CdHfAs2O8 (I-4m2)

The starting structure is that of LuPO4 (I4_1/amd), with Lu replaced by equal parts of Cd and Hf and P replaced by As in one ordered arrangement.

Method
The geometry is from PBEsol (VASP, 520 eV cutoff) under symmetry constraints. Values from the machine-learned potential MACE-MPA-0 follow a separate relaxation.

Computing times, on virtual CPUs of a shared server
Method | k-points | One run
PBEsol (VASP) | 6×6×6 | 3.2 min on 1 CPU
MACE-MPA-0 | n/a | under 1 s on 1 CPU
One run is the wall time to compute the 12-atom cell from scratch, at fixed geometry with those k-points, plus any analysis of its bands, orbitals and charges, which differs between methods.

Structure
data_CdHfAs2O8
_symmetry_space_group_name_H-M 'I-4m2'
_symmetry_Int_Tables_number 119
_cell_length_a 6.882
_cell_length_b 6.882
_cell_length_c 6.165
_cell_angle_alpha 90
_cell_angle_beta 90
_cell_angle_gamma 90
loop_
_atom_site_label
_atom_site_fract_x
_atom_site_fract_y
_atom_site_fract_z
O1 0 0.3223 0.0554
O2 0.1951 0 0.3282
As1 0 0 0.5
As2 0 0.5 0.25
Cd1 0 0 0
Hf1 0.5 0 0.25

Hf has 8 O at 2.15 to 2.25 Å; Cd has 8 O at 2.24 to 2.43 Å; As has 4 O at 1.71 Å.

Properties
Property | Method and value
Band gap (eV) | PBEsol gives 2.78
Formation energy (eV/atom) | PBEsol gives −1.860, MACE-MPA-0 gives −1.928
Volume per atom (Å³) | PBEsol gives 12.17, MACE-MPA-0 gives 12.70
Mean static permittivity | PBEsol gives 11.7
Bulk modulus (GPa) | PBEsol gives 160, MACE-MPA-0 gives 135
Harmonic-mean electron mass (m_e) | PBEsol gives 0.362
Mean electronic permittivity | PBEsol gives 4.12
Shear modulus (GPa) | PBEsol gives 61, MACE-MPA-0 gives 49
Highest TO phonon at Γ (cm⁻¹) | PBEsol gives 874, MACE-MPA-0 gives 847

In PBEsol the gap is indirect; the valence edge is mainly O p.

Stability
At 0 K, PBEsol finds no imaginary vibration at the zone centre.